Mn3S2Te (P63mc)

This crystal was modelled from Cd3S2Te (P63mc; itself made from CdS by substitution) by replacing Cd by Mg, then replacing Mg by Mn.

How was it computed?
Structure relaxed by HSE06 in the program VASP. Relaxed separately: r2SCAN (VASP) and the machine-learned potential SevenNet-l3i5.

Computing times, on virtual CPUs of a shared Intel Xeon server
Method | k-points | One run
HSE06 (VASP) | 3×3×1 | not given
r2SCAN (VASP) | 8×8×2 | not given
SevenNet-l3i5 | n/a | under 1 s on 1 CPU
PBEsol+DMFT (w2dynamics) | 10×10×2 | 20 min on 8 CPUs
One run is the wall time to compute the 12-atom cell from scratch, at fixed geometry with those k-points, plus any analysis of its bands, orbitals and charges, which differs between methods. Semilocal runs correct the energies, forces and stresses of HSE06 (VASP) for a coarse k-mesh, and a single run's time leaves them out. DMFT's k-points and times are for primitive cells, which can have fewer atoms, and one run covers its bands and all the iterations of its loop.

Spin-orbit coupling is left out of the properties listed below, though the crystal holds Te. The formation energy's elemental references include antiferromagnetic fcc Mn and the S8 molecule. The HSE06 k-mesh is coarse, which can put its gap about 0.1 eV off. The spins were started parallel, and another order may lie lower.

Where are the atoms?
The crystal is hexagonal (P63mc). Its primitive cell in extended XYZ format, in Å:
12
Lattice="4.1952 0 0 -2.0976 3.6332 0 0 0 20.4083" pbc="T T T"
S 0 2.422 2.457
S 2.098 1.211 12.661
S 0 2.422 9.544
S 2.098 1.211 19.748
Mn 2.098 1.211 3.108
Mn 0 2.422 20.405
Mn 2.098 1.211 10.2
Mn 0 2.422 7.095
Mn 2.098 1.211 17.3
Mn 0 2.422 13.312
Te 2.098 1.211 5.902
Te 0 2.422 16.106

What does the calculation predict?
Band gap (eV): HSE06 gives 1.09, r2SCAN gives 0.26
Formation energy (eV/atom): HSE06 gives −0.953, r2SCAN gives −0.842, SevenNet-l3i5 gives −0.372
Spin moment per atom (μB): HSE06 gives 2.50, r2SCAN gives 2.50
Volume per atom (Å³): HSE06 gives 25.92, r2SCAN gives 25.44, SevenNet-l3i5 gives 24.80
Bulk modulus (GPa): SevenNet-l3i5 gives 44

In HSE06 the valence edge is mainly Te p; the conduction edge is mainly Mn s and S s. Dynamical mean-field theory (PBEsol+DMFT in w2dynamics; U = 6 eV and J = 0.76 eV on Mn d; a static U of 3 eV on S p and 2 eV on Te p) describes the paramagnet at 600 K. Such results depend on U and J, and a gap is typically 0.6 eV off. The paramagnet is an insulator, whose gap is set by a wide band with few states. It has a gap of about 1.9 eV and unscreened d moments of up to 4.8 μB.

What is known of its stability?
At 0 K, SevenNet-l3i5 finds no imaginary vibration in a supercell of 48 atoms.